Crystal record: Cu2BiGaO4 (P-3m1)

This crystal was modelled from Ag2BiGaO4 (P-3m1; itself made from AgGaO2 by substitution) by replacing Ag by Cu.

The geometry is from r2SCAN (VASP, 520 eV cutoff) under symmetry constraints. Values from PBEsol (VASP) and the machine-learned potential MACE-MPA-0 follow a separate relaxation.

Computing times, on virtual CPUs of a shared AMD EPYC server
Method | k-points | One run
r2SCAN (VASP) | 9×9×2 | 6.1 min on 1 CPU
PBEsol (VASP) | 9×9×2 | 1.7 min on 1 CPU
MACE-MPA-0 | n/a | 1.1 s on 1 CPU
One run is the wall time to compute the 8-atom cell from scratch, at fixed geometry with those k-points, plus any analysis of its bands, orbitals and charges, which differs between methods.

A machine-learned potential finds that this structure, once disturbed, distorts and gains at least 8 meV per atom. Spin-orbit coupling is left out of the properties listed below, though the crystal holds Bi.

The crystal is trigonal (P-3m1). Its primitive cell in POSCAR format:
Cu2BiGaO4
1.0
3.2638 0 0
-1.6319 2.8265 0
0 0 11.9339
O Ga Cu Bi
4 1 2 1
Direct
0.3333 0.6667 0.4238
0.6667 0.3333 0.8831
0.3333 0.6667 0.1169
0.6667 0.3333 0.5762
0 0 0.5
0.6667 0.3333 0.7304
0.3333 0.6667 0.2696
0 0 0

Ga has 6 O at 2.09 Å; Bi has 6 O at 2.34 Å.

Property | r2SCAN | PBEsol | MACE-MPA-0
Band gap (eV) | 0.99 | 0.62 | n/a
Formation energy (eV/atom) | −1.037 | −0.979 | −1.089
Volume per atom (Å³) | 13.76 | 13.65 | 14.22
Bulk modulus (GPa) | n/a | 115 | 102
Harmonic-mean electron mass (m_e) | 0.520 | 0.495 | n/a
Harmonic-mean hole mass (m_e) | n/a | 1.82 | n/a

In r2SCAN the gap is indirect; the valence edge is mainly Cu d and O p; the conduction edge is mainly Ga s, Cu d and O s. mBJ in the program VASP has no result, as it failed a test of convergence.

At 0 K, PBEsol finds no imaginary vibration at the zone centre, though MACE-MPA-0 finds a vibration that is very soft or unstable.